Relaxed structures: Ag2HgSI2

In Ag2HgSI2, a fraction x of the S atoms was replaced by Se. Every composition used one cell of 12 atoms with 2 of these sites, and the atoms and the lattice relaxed.

Ag4Hg2SeSI4 (Cm), relaxed in PBEsol (VASP):
{"group": "Cm", "cell": {"a": 7.505, "b": 13.677, "c": 7.205, "beta": 90.1}, "sites": [["Ag", "4b", 0.1614, 0.16, 0.5127], ["Ag", "4b", 0.344, 0.3318, 0.022], ["Hg", "2a", 0.0407, 0.5, 0.6141], ["Hg", "2a", 0.4476, 0, 0.1199], ["I", "4b", 0.1995, 0.1564, 0.9061], ["I", "4b", 0.2997, 0.3401, 0.41], ["S", "2a", 0.2879, 0, 0.409], ["Se", "2a", 0.2145, 0.5, 0.9108]]}

Ag2HgSeI2 (Cmc21), relaxed in PBEsol (VASP):
{"group": "Cmc2_1", "cell": {"a": 13.801, "b": 7.544, "c": 7.258}, "sites": [["Ag", "8b", 0.1673, 0.1553, 0.0214], ["Hg", "4a", 0, 0.4508, 0.6114], ["I", "8b", 0.1586, 0.2001, 0.4074], ["Se", "4a", 0, 0.2792, 0.9086]]}
